Relaxed structures: Au5Sn

Hydrostatic pressure was applied to Au5Sn. The atoms and the lattice relaxed at each pressure.

Au5Sn (R32), relaxed in rev-vdW-DF2 (VASP):
{"group": "R32", "cell": {"a": 5.135, "c": 14.552}, "sites": [["Au", "6c", 0, 0, 0.1707], ["Au", "9d", 0, 0.673, 0], ["Sn", "3b", 0, 0, 0.5]]}

Au5Sn (R32), relaxed in r2SCAN+rVV10 (our DFT code):
{"group": "R32", "cell": {"a": 5.098, "c": 14.438}, "sites": [["Au", "6c", 0, 0, 0.1697], ["Au", "9d", 0, 0.6712, 0], ["Sn", "3b", 0, 0, 0.5]]}

Au5Sn (R32), relaxed in OFR2 (VASP):
{"group": "R32", "cell": {"a": 5.093, "c": 14.435}, "sites": [["Au", "6c", 0, 0, 0.1703], ["Au", "9d", 0, 0.6721, 0], ["Sn", "3b", 0, 0, 0.5]]}

Au5Sn (R32), at 5 GPa, relaxed in r2SCAN (our DFT code):
{"group": "R32", "cell": {"a": 5.07, "c": 14.363}, "sites": [["Au", "6c", 0, 0, 0.1694], ["Au", "9d", 0, 0.6705, 0], ["Sn", "3b", 0, 0, 0.5]]}

Au5Sn (R32), at 5 GPa, relaxed in PBEsol (our DFT code):
{"group": "R32", "cell": {"a": 5.026, "c": 14.252}, "sites": [["Au", "6c", 0, 0, 0.17], ["Au", "9d", 0, 0.6717, 0], ["Sn", "3b", 0, 0, 0.5]]}

Au5Sn (R32), at 5 GPa, relaxed in rev-vdW-DF2 (VASP):
{"group": "R32", "cell": {"a": 5.075, "c": 14.386}, "sites": [["Au", "6c", 0, 0, 0.17], ["Au", "9d", 0, 0.6718, 0], ["Sn", "3b", 0, 0, 0.5]]}

Au5Sn (R32), at 5 GPa, relaxed in r2SCAN+rVV10 (our DFT code):
{"group": "R32", "cell": {"a": 5.043, "c": 14.292}, "sites": [["Au", "6c", 0, 0, 0.1692], ["Au", "9d", 0, 0.6704, 0], ["Sn", "3b", 0, 0, 0.5]]}

Au5Sn (R32), at 5 GPa, relaxed in HSE06 (our DFT code):
{"group": "R32", "cell": {"a": 5.041, "c": 14.517}, "sites": [["Au", "6c", 0, 0, 0.1694], ["Au", "9d", 0, 0.6698, 0], ["Sn", "3b", 0, 0, 0.5]]}

Au5Sn (R32), at 10 GPa, relaxed in r2SCAN (our DFT code):
{"group": "R32", "cell": {"a": 5.02, "c": 14.231}, "sites": [["Au", "6c", 0, 0, 0.169], ["Au", "9d", 0, 0.6699, 0], ["Sn", "3b", 0, 0, 0.5]]}

Au5Sn (R32), at 10 GPa, relaxed in PBEsol (our DFT code):
{"group": "R32", "cell": {"a": 4.981, "c": 14.128}, "sites": [["Au", "6c", 0, 0, 0.1695], ["Au", "9d", 0, 0.6709, 0], ["Sn", "3b", 0, 0, 0.5]]}

Au5Sn (R32), at 10 GPa, relaxed in rev-vdW-DF2 (VASP):
{"group": "R32", "cell": {"a": 5.025, "c": 14.248}, "sites": [["Au", "6c", 0, 0, 0.1696], ["Au", "9d", 0, 0.6711, 0], ["Sn", "3b", 0, 0, 0.5]]}

Au5Sn (R32), at 10 GPa, relaxed in r2SCAN+rVV10 (our DFT code):
{"group": "R32", "cell": {"a": 4.997, "c": 14.165}, "sites": [["Au", "6c", 0, 0, 0.1689], ["Au", "9d", 0, 0.6698, 0], ["Sn", "3b", 0, 0, 0.5]]}

Au5Sn (R32), at 10 GPa, relaxed in HSE06 (our DFT code):
{"group": "R32", "cell": {"a": 4.991, "c": 14.376}, "sites": [["Au", "6c", 0, 0, 0.1691], ["Au", "9d", 0, 0.6693, 0], ["Sn", "3b", 0, 0, 0.5]]}

Au5Sn (R32), at 15 GPa, relaxed in r2SCAN (our DFT code):
{"group": "R32", "cell": {"a": 4.978, "c": 14.116}, "sites": [["Au", "6c", 0, 0, 0.1688], ["Au", "9d", 0, 0.6695, 0], ["Sn", "3b", 0, 0, 0.5]]}

Au5Sn (R32), at 15 GPa, relaxed in PBEsol (our DFT code):
{"group": "R32", "cell": {"a": 4.942, "c": 14.024}, "sites": [["Au", "6c", 0, 0, 0.1693], ["Au", "9d", 0, 0.6705, 0], ["Sn", "3b", 0, 0, 0.5]]}

Au5Sn (R32), at 15 GPa, relaxed in rev-vdW-DF2 (VASP):
{"group": "R32", "cell": {"a": 4.982, "c": 14.131}, "sites": [["Au", "6c", 0, 0, 0.1693], ["Au", "9d", 0, 0.6705, 0], ["Sn", "3b", 0, 0, 0.5]]}

Au5Sn (R32), at 15 GPa, relaxed in r2SCAN+rVV10 (our DFT code):
{"group": "R32", "cell": {"a": 4.957, "c": 14.057}, "sites": [["Au", "6c", 0, 0, 0.1687], ["Au", "9d", 0, 0.6694, 0], ["Sn", "3b", 0, 0, 0.5]]}

Au5Sn (R32), at 15 GPa, relaxed in HSE06 (our DFT code):
{"group": "R32", "cell": {"a": 4.949, "c": 14.251}, "sites": [["Au", "6c", 0, 0, 0.1688], ["Au", "9d", 0, 0.6689, 0], ["Sn", "3b", 0, 0, 0.5]]}

Au5Sn (R32), at 20 GPa, relaxed in r2SCAN (our DFT code):
{"group": "R32", "cell": {"a": 4.941, "c": 14.014}, "sites": [["Au", "6c", 0, 0, 0.1686], ["Au", "9d", 0, 0.6692, 0], ["Sn", "3b", 0, 0, 0.5]]}

Au5Sn (R32), at 20 GPa, relaxed in PBEsol (our DFT code):
{"group": "R32", "cell": {"a": 4.908, "c": 13.926}, "sites": [["Au", "6c", 0, 0, 0.169], ["Au", "9d", 0, 0.6701, 0], ["Sn", "3b", 0, 0, 0.5]]}

Au5Sn (R32), at 20 GPa, relaxed in rev-vdW-DF2 (VASP):
{"group": "R32", "cell": {"a": 4.945, "c": 14.027}, "sites": [["Au", "6c", 0, 0, 0.169], ["Au", "9d", 0, 0.6701, 0], ["Sn", "3b", 0, 0, 0.5]]}

Au5Sn (R32), at 20 GPa, relaxed in r2SCAN+rVV10 (our DFT code):
{"group": "R32", "cell": {"a": 4.921, "c": 13.96}, "sites": [["Au", "6c", 0, 0, 0.1685], ["Au", "9d", 0, 0.6691, 0], ["Sn", "3b", 0, 0, 0.5]]}

Au5Sn (R32), at 20 GPa, relaxed in OFR2 (VASP):
{"group": "R32", "cell": {"a": 4.915, "c": 13.948}, "sites": [["Au", "6c", 0, 0, 0.1688], ["Au", "9d", 0, 0.6696, 0], ["Sn", "3b", 0, 0, 0.5]]}

Au5Sn (R32), at 20 GPa, relaxed in HISS (our DFT code):
{"group": "R32", "cell": {"a": 4.904, "c": 14.122}, "sites": [["Au", "6c", 0, 0, 0.1684], ["Au", "9d", 0, 0.6682, 0], ["Sn", "3b", 0, 0, 0.5]]}

Au5Sn (R32), at 20 GPa, relaxed in HSE06 (our DFT code):
{"group": "R32", "cell": {"a": 4.913, "c": 14.138}, "sites": [["Au", "6c", 0, 0, 0.1686], ["Au", "9d", 0, 0.6686, 0], ["Sn", "3b", 0, 0, 0.5]]}

Au5Sn (R32), at 20 GPa, relaxed in vdW-DF-cx (SIESTA):
{"group": "R32", "cell": {"a": 4.938, "c": 13.961}, "sites": [["Au", "6c", 0, 0, 0.1688], ["Au", "9d", 0, 0.6704, 0], ["Sn", "3b", 0, 0, 0.5]]}
